Relaxed structures: TmCd

In TmCd, one Cd atom in 16 was replaced by In or Sn. All runs used one cell of 32 atoms, in which the atoms and the lattice relaxed.

In substituting for Cd in TmCd (Pm-3m), 1 in 16, spin-polarized, relaxed in PBEsol:
{"group": "Fm-3m", "cell": {"a": 14.806}, "sites": [["Cd", "4b", 0, 0, 0.5], ["Cd", "8c", 0.25, 0.25, 0.25], ["Cd", "24d", 0, 0.25, 0.25], ["Cd", "24e", 0, 0, 0.2499], ["In", "4a", 0, 0, 0], ["Tm", "32f", 0.1249, 0.1249, 0.3751], ["Tm", "32f", 0.1254, 0.1254, 0.1254]]}

Sn substituting for Cd in TmCd (Pm-3m), 1 in 16, spin-polarized, relaxed in PBEsol:
{"group": "Fm-3m", "cell": {"a": 14.807}, "sites": [["Cd", "4b", 0, 0, 0.5], ["Cd", "8c", 0.25, 0.25, 0.25], ["Cd", "24d", 0, 0.25, 0.25], ["Cd", "24e", 0, 0, 0.2525], ["Sn", "4a", 0, 0, 0], ["Tm", "32f", 0.1249, 0.1249, 0.1249], ["Tm", "32f", 0.1252, 0.1252, 0.3748]]}
